Monoclinic Fe3Au5CoNi from first principles

This crystal was derived from Fe3Pt5Ni2 (P2/m; itself made from FePt by substitution) by replacing 50% of the Ni by Co in an ordered pattern, then replacing Pt by Au.

How was it computed?
PBEsol: plane-wave DFT (VASP), gave the structure
PET-OMat-S: machine-learned potential, relaxed for itself
r2SCAN: meta-GGA DFT (VASP), at the PBEsol geometry

Computing times, on virtual CPUs of a shared Intel Xeon server
Method | k-points | One run
PBEsol (VASP) | 5×8×5 | not given
r2SCAN (VASP) | 5×8×5 | not given
TM (VASP) | 5×8×5 | not given
PET-OMat-S | n/a | under 1 s on 1 CPU
PBEsol+DMFT (w2dynamics) | 10×6×6 | 36 min on 16 CPUs
One run is the wall time to compute the 10-atom cell from scratch, at fixed geometry with those k-points, plus any analysis of its bands, orbitals and charges, which differs between methods. DMFT's k-points and times are for primitive cells, which can have fewer atoms, and one run covers its bands and all the iterations of its loop.

A machine-learned potential finds that this structure, once disturbed, distorts and gains at least 17 meV per atom. The density of states is a broadened average over interpolated bands, and can be 20% or more from the value at the Fermi level itself. The spins were started parallel, and another order may lie lower.

Where are the atoms?
The crystal is monoclinic (Pm). Its primitive cell in extended XYZ format, in Å:
10
Lattice="6.1206 0 -0.0114 0 3.8018 0 -0.0115 0 6.0895" pbc="T T T"
Fe 5.543 0 4.876
Fe 0.646 0 1.204
Fe 3.014 0 6.06
Co 1.761 0 3.689
Ni 4.303 0 2.412
Au 6.109 1.901 3.018
Au 2.453 1.901 1.847
Au 4.881 1.901 0.595
Au 1.221 1.901 5.478
Au 3.667 1.901 4.25

What does the calculation predict?
Property | PBEsol | PET-OMat-S | r2SCAN
Formation energy (eV/atom) | 0.168 | 0.154 | n/a
Spin moment per atom (μB) | 1.11 | n/a | 1.19
Volume per atom (Å³) | 14.17 | 14.91 | n/a
Bulk modulus (GPa) | n/a | 145 | n/a
Density of states at E_F (states/eV per atom) | 0.93 | n/a | 0.62

It has no band gap in PBEsol. Dynamical mean-field theory (PBEsol+DMFT in w2dynamics; U = 7.3 eV and J = 0.88 eV on Co d; U = 6.6 eV and J = 0.82 eV on Fe d; U = 8.5 eV and J = 0.93 eV on Ni d) describes the paramagnet at 600 K. Such results depend on U and J. The paramagnet is a metal whose carriers scatter strongly off the large moments of Fe, so no mass enhancement is given. It has unscreened d moments of up to 2.7 μB.

What is known of its stability?
At 0 K, PET-OMat-S finds it unstable, with imaginary vibration in a supercell of 80 atoms (down to 51i cm⁻¹). In PBEsol it is unstable against its elements.